Computed properties of Cu5ClBr4 (I4/mmm)

Cu5ClBr4 was modelled from Na5ClBr4 (I4/mmm) by replacing Na by Cu.

How was it computed?
PBE: plane-wave DFT (VASP), gave the structure
HSE06: hybrid DFT (VASP), at the PBE geometry
r2SCAN: meta-GGA DFT (VASP), at the PBE geometry

Computing times, on virtual CPUs of a shared server
Method | k-points | One run
PBE (VASP) | 6×6×6 | 4.1 min on 2 CPUs
r2SCAN (VASP) | 6×6×6 | 20 min on 4 CPUs
HSE06 (VASP) | 4×4×4 | 23 min on 16 CPUs
One run is the wall time to compute the 10-atom cell from scratch, at fixed geometry with those k-points, plus any analysis of its bands, orbitals and charges, which differs between methods.

A machine-learned potential finds that this structure, once disturbed, distorts and gains at least 150 meV per atom. The formation energy's elemental references include the Br2 molecule.

Where are the atoms?
The crystal is tetragonal (I4/mmm). Its primitive cell in extended XYZ format, in Å:
10
Lattice="0 -3.8129 0 -3.8129 0 0 1.9065 -1.9065 -13.2607" pbc="T T T"
Cu 0 -3.813 -5.332
Cu -1.906 -1.906 -7.929
Cu 0 -3.813 -10.764
Cu 0 0 0
Cu -1.906 -1.906 -2.497
Cl -1.906 -1.906 0
Br 0 -3.813 -2.555
Br -1.906 -1.906 -5.261
Br 0 -3.813 -8
Br -1.906 -1.906 -10.705

What is known of its stability?
At 0 K, PBE finds it unstable, with imaginary vibration at the zone centre (down to 75i cm⁻¹).

What does the calculation predict?
Property | Method and value
Band gap (eV) | PBE gives 0.10, HSE06 gives 1.88, r2SCAN gives 0.64
Formation energy (eV/atom) | PBE gives −0.159
Volume per atom (Å³) | PBE gives 19.28
Harmonic-mean electron mass (m_e) | r2SCAN gives 0.218
Harmonic-mean hole mass (m_e) | r2SCAN gives 0.83

Local-orbital PBEsol+D3 in the program SIESTA disagrees on the volume per atom, giving 17.68 Å³. The machine-learned potential SevenNet-l3i5 has no result, as it relaxes the crystal to another structure.